Relaxed structures: CoGe

One point defect at a time was put into CoGe: Co vacancy; Ge vacancy. The perfect cell has 32 atoms. Its lattice was held, and the atoms relaxed.

A neutral Co vacancy in CoGe (P213), 32-atom cell, relaxed in PBE (VASP):
{"group": "R3", "cell": {"a": 13.112, "c": 8.029}, "sites": [["Co", "9b", 0.0447, 0.7058, 0.955], ["Co", "9b", 0.0456, 0.2017, 0.9556], ["Co", "9b", 0.1293, 0.0077, 0.6225], ["Co", "9b", 0.1625, 0.4563, 0.9529], ["Co", "9b", 0.1655, 0.3338, 0.4685], ["Ge", "3a", 0, 0, 0.8473], ["Ge", "9b", 0.001, 0.5005, 0.8394], ["Ge", "9b", 0.0225, 0.3875, 0.3867], ["Ge", "9b", 0.0247, 0.887, 0.388], ["Ge", "9b", 0.0304, 0.8087, 0.7179], ["Ge", "9b", 0.1878, 0.1387, 0.0523]]}

A neutral Ge vacancy in CoGe (P213), 32-atom cell, spin-polarized, relaxed in PBE (VASP):
{"group": "R3", "cell": {"a": 13.112, "c": 8.029}, "sites": [["Co", "3a", 0, 0, 0.1487], ["Co", "9b", 0.0371, 0.6996, 0.9587], ["Co", "9b", 0.0479, 0.2091, 0.9591], ["Co", "9b", 0.1309, 0.0111, 0.6169], ["Co", "9b", 0.1615, 0.4556, 0.951], ["Co", "9b", 0.1645, 0.3336, 0.4682], ["Ge", "9b", 0.0244, 0.3882, 0.3869], ["Ge", "9b", 0.0249, 0.8868, 0.3872], ["Ge", "9b", 0.0293, 0.8181, 0.729], ["Ge", "9b", 0.1645, 0.829, 0.1718], ["Ge", "9b", 0.1863, 0.1357, 0.0418]]}
